Relaxed structures: ZrV2C

Superlattices of ZrV2C and CrV2C were built with (001) interfaces. Each has n planes of Zr and then n of Cr, and n was varied. Indices refer to the conventional cell of the ordered crystal (Cmcm). Each stands free: its atoms and lattice relaxed, so the two kinds of layer share one in-plane lattice. The two pure crystals are given unstrained, in the same structure.

ZrV2C (Cmcm), relaxed in PBEsol (Quantum ESPRESSO):
{"group": "Cmcm", "cell": {"a": 3.139, "b": 9.156, "c": 6.95}, "sites": [["C", "4c", 0, 0.2382, 0.25], ["V", "8f", 0, 0.3382, 0.56], ["Zr", "4c", 0, 0.0437, 0.75]]}

ZrCrV4C2 (Amm2), 1 + 1 superlattice, relaxed in PBEsol (Quantum ESPRESSO):
{"group": "Amm2", "cell": {"a": 6.763, "b": 2.996, "c": 8.943}, "sites": [["C", "2a", 0, 0, 0.2634], ["C", "2b", 0.5, 0, 0.7679], ["Cr", "2a", 0, 0, 0.9373], ["V", "4c", 0.1779, 0, 0.65], ["V", "4c", 0.2975, 0, 0.3424], ["Zr", "2b", 0.5, 0, 0.0468]]}

ZrCrV4C2 (C2/m), 2 + 2 superlattice, relaxed in PBEsol (Quantum ESPRESSO):
{"group": "C2/m", "cell": {"a": 9.07, "b": 2.983, "c": 13.483, "beta": 92.53}, "sites": [["C", "4i", 0.2426, 0, 0.6158], ["C", "4i", 0.2461, 0, 0.1321], ["Cr", "4i", 0.0938, 0, 0.3706], ["V", "4i", 0.1252, 0.5, 0.702], ["V", "4i", 0.1396, 0.5, 0.5214], ["V", "4i", 0.1643, 0.5, 0.0312], ["V", "4i", 0.178, 0.5, 0.2326], ["Zr", "4i", 0.0349, 0, 0.868]]}

CrV2C (Cmcm), relaxed in PBEsol (Quantum ESPRESSO):
{"group": "Cmcm", "cell": {"a": 2.871, "b": 8.318, "c": 6.776}, "sites": [["C", "4c", 0, 0.2499, 0.25], ["Cr", "4c", 0, 0.0578, 0.75], ["V", "8f", 0, 0.3532, 0.5577]]}
